Computed properties of Mg3La3Pd2In (P-62m)

The starting structure is a calculated one from the Open Quantum Materials Database.

How was it computed?
r2SCAN: meta-GGA DFT (our DFT code), gave the structure
HSE06: hybrid DFT (our DFT code), at the r2SCAN geometry
PBEsol: plane-wave DFT (our DFT code), relaxed for itself
SevenNet-l3i5: machine-learned potential, relaxed for itself

Computing times, on virtual CPUs of a shared AMD EPYC server
Method | k-points | One run
r2SCAN (our DFT code) | 5×5×7 | 64 s on 1 CPU
PBEsol (our DFT code) | 5×5×7 | 34 s on 1 CPU
MS-B86bl (VASP) | 5×5×7 | not given
r2SCAN+SOC (our DFT code) | 5×5×7 | 66 s on 2 CPUs
HSE06 (our DFT code) | 5×5×7 | 73 s on 6 CPUs
SevenNet-l3i5 | n/a | under 1 s on 1 CPU
One run is the wall time to compute the 9-atom cell from scratch, at fixed geometry with those k-points, plus any analysis of its bands, orbitals and charges, which differs between methods.

HSE06 tends to make a metal's bands too wide and its moments too large, so a GGA is often nearer to measurement. The density of states is a broadened average over interpolated bands, and can be 20% or more from the value at the Fermi level itself.

What does the calculation predict?
Formation energy (eV/atom): r2SCAN gives −0.569, PBEsol gives −0.516, SevenNet-l3i5 gives −0.557
Volume per atom (Å³): r2SCAN gives 25.24, PBEsol gives 24.30, SevenNet-l3i5 gives 25.60
Bulk modulus (GPa): PBEsol gives 59, SevenNet-l3i5 gives 54
Density of states at E_F (states/eV per atom): r2SCAN gives 0.59, HSE06 gives 0.51, PBEsol gives 0.63
Shear modulus (GPa): PBEsol gives 25, SevenNet-l3i5 gives 13
Debye temperature from elasticity (K): PBEsol gives 230, SevenNet-l3i5 gives 168
Highest phonon at Γ (cm⁻¹): PBEsol gives 260, SevenNet-l3i5 gives 216

It has no band gap in r2SCAN. It has none in HSE06 either.

What is known of its stability?
At 0 K, PBEsol finds no imaginary vibration at the zone centre.

Where are the atoms?
The crystal is hexagonal (P-62m). Its primitive cell in POSCAR format:
Mg3La3Pd2In
1.0
3.8267 6.6281 0
-7.6534 0 0
0 0 4.4786
Mg Pd In La
3 2 1 3
Direct
0.2458 0.2458 0.5
0 0.7542 0.5
0.7542 0 0.5
0.3333 0.6667 0.5
0.6667 0.3333 0.5
0 0 0
0.5697 0.5697 0
0 0.4303 0
0.4303 0 0